Crystal record: BaBi2Al2O7 (R32)

The starting structure is a calculated one from the Open Quantum Materials Database.

We optimised the atoms and lattice with plane-wave HSE06 in our DFT code, keeping the symmetry. For comparison we relaxed it with r2SCAN (our DFT code) and the machine-learned potential MACE-MPA-0.

Computing times, on virtual CPUs of a shared AMD EPYC server
Method | k-points | One run
HSE06 (our DFT code) | 4×4×4 | 79 s on 2 CPUs
r2SCAN (our DFT code) | 6×6×6 | 85 s on 1 CPU
r2SCAN+rVV10 (VASP) | 6×6×6 | not given
TASK (VASP) | 6×6×6 | not given
DD-PBE0 (VASP) | 3×3×3 | not given
HSE06+BSE (VASP) | 5×5×5 | not given
MACE-MPA-0 | n/a | under 1 s on 1 CPU
One run is the wall time to compute the 12-atom cell from scratch, at fixed geometry with those k-points, plus any analysis of its bands, orbitals and charges, which differs between methods. One run of DD-PBE0 (VASP) leaves out the run for its permittivity. Semilocal runs correct the energies, forces and stresses of HSE06 (our DFT code) for a coarse k-mesh, and a single run's time leaves them out. The time of a method with +BSE in its name includes its semilocal bands and screening, but not the run whose gap it borrows.

Spin-orbit coupling is left out of the properties listed below, though the crystal holds Bi.

data_BaBi2Al2O7
_symmetry_space_group_name_H-M 'R32'
_symmetry_Int_Tables_number 155
_cell_length_a 5.524
_cell_length_b 5.524
_cell_length_c 24.277
_cell_angle_alpha 90
_cell_angle_beta 90
_cell_angle_gamma 120
loop_
_atom_site_label
_atom_site_fract_x
_atom_site_fract_y
_atom_site_fract_z
O1 0 0 0.5
O2 0.009 0.3967 0.0706
Al1 0 0 0.4284
Ba1 0 0 0
Bi1 0 0 0.2177

Ba has 6 O at 2.76 Å; Al has 4 O at 1.74 to 1.76 Å; Bi has 3 O at 2.06 Å.

Property | Method and value
Band gap (eV) | HSE06 gives 4.64, r2SCAN gives 3.86
Formation energy (eV/atom) | HSE06 gives −2.287, r2SCAN gives −2.433, MACE-MPA-0 gives −2.379
Volume per atom (Å³) | HSE06 gives 17.82, r2SCAN gives 17.73, MACE-MPA-0 gives 18.73
Harmonic-mean electron mass (m_e) | r2SCAN gives 0.860
Highest TO phonon at Γ (cm⁻¹) | HSE06 gives 937, r2SCAN gives 939, MACE-MPA-0 gives 870

Excitons were added by the Bethe-Salpeter equation (HSE06+BSE, in VASP), on PBEsol bands moved rigidly to the gap of HSE06. In tests, such excitons' binding energies lay up to 35% above those of published calculations. The ions are held still. In a polar crystal their screening weakens the real binding, at times severalfold if it is well under 1 eV. The equation's k-mesh and limited bands can put its refractive index 5% off, or 10% near the absorption edge. HSE06's gap is often 1 to 3 eV too narrow in a wide-gap crystal, and about 1 eV in a thin film, which puts the excitons too low by as much, and an index up to 15% too high. In HSE06+BSE, the lowest direct exciton's binding energy is 0.76 eV, the lowest bright exciton's energy is 3.92 eV and the mean refractive index at 589 nm is 2.02. The binding energy counts from the smallest direct gap, and that exciton is bright.

At 0 K, HSE06 finds no imaginary vibration at the zone centre, though PBEsol in our DFT code finds a vibration that is very soft or unstable.